Relaxed structures: KCl3

In KCl3, every K atom was replaced by Li, Rb or Cs. Each began in the structure of KCl3, and the atoms and the lattice relaxed within its symmetry.

KCl3 (R-3m), relaxed in LDA (Quantum ESPRESSO):
{"group": "R-3m", "cell": {"a": 4.864, "c": 20.5}, "sites": [["Cl", "3b", 0, 0, 0.5], ["Cl", "6c", 0, 0, 0.3895], ["K", "3a", 0, 0, 0]]}

LiCl3 (R-3m), unstable to distortion according to a learned potential, relaxed in HSE06 (VASP) (doubtful: two programs disagree under PBEsol):
{"group": "R-3m", "cell": {"a": 3.903, "c": 21.203}, "sites": [["Cl", "3b", 0, 0, 0.5], ["Cl", "6c", 0, 0, 0.3934], ["Li", "3a", 0, 0, 0]]}

LiCl3 (R-3m), unstable to distortion according to a learned potential, relaxed in PBEsol (VASP) (doubtful: two programs disagree under PBEsol):
{"group": "R-3m", "cell": {"a": 3.838, "c": 21.099}, "sites": [["Cl", "3b", 0, 0, 0.5], ["Cl", "6c", 0, 0, 0.3924], ["Li", "3a", 0, 0, 0]]}

LiCl3 (R-3m), unstable to distortion according to a learned potential, relaxed in r2SCAN (VASP) (doubtful: two programs disagree under PBEsol):
{"group": "R-3m", "cell": {"a": 3.826, "c": 21.34}, "sites": [["Cl", "3b", 0, 0, 0.5], ["Cl", "6c", 0, 0, 0.393], ["Li", "3a", 0, 0, 0]]}

LiCl3 (R-3m), unstable to distortion according to a learned potential, relaxed in LDA (Quantum ESPRESSO):
{"group": "R-3m", "cell": {"a": 3.693, "c": 20.971}, "sites": [["Cl", "3b", 0, 0, 0.5], ["Cl", "6c", 0, 0, 0.3923], ["Li", "3a", 0, 0, 0]]}

RbCl3 (R-3m), relaxed in LDA (Quantum ESPRESSO):
{"group": "R-3m", "cell": {"a": 5.194, "c": 20.132}, "sites": [["Cl", "3b", 0, 0, 0.5], ["Cl", "6c", 0, 0, 0.3873], ["Rb", "3a", 0, 0, 0]]}

CsCl3 (R-3m), relaxed in LDA (Quantum ESPRESSO):
{"group": "R-3m", "cell": {"a": 5.545, "c": 19.688}, "sites": [["Cl", "3b", 0, 0, 0.5], ["Cl", "6c", 0, 0, 0.3848], ["Cs", "3a", 0, 0, 0]]}

RbCl3 (R-3m), held on the lattice of KCl3, relaxed in HSE06 (VASP) (doubtful: two programs disagree under PBEsol):
{"group": "R-3m", "cell": {"a": 5.083, "c": 21.346}, "sites": [["Cl", "3b", 0, 0, 0.5], ["Cl", "6c", 0, 0, 0.3946], ["Rb", "3a", 0, 0, 0]]}

RbCl3 (R-3m), held on the lattice of KCl3, relaxed in r2SCAN (VASP) (doubtful: two programs disagree under PBEsol):
{"group": "R-3m", "cell": {"a": 5.042, "c": 21.245}, "sites": [["Cl", "3b", 0, 0, 0.5], ["Cl", "6c", 0, 0, 0.3931], ["Rb", "3a", 0, 0, 0]]}

RbCl3 (R-3m), held on the lattice of KCl3, relaxed in LDA (Quantum ESPRESSO):
{"group": "R-3m", "cell": {"a": 4.863, "c": 20.5}, "sites": [["Cl", "3b", 0, 0, 0.5], ["Cl", "6c", 0, 0, 0.3906], ["Rb", "3a", 0, 0, 0]]}
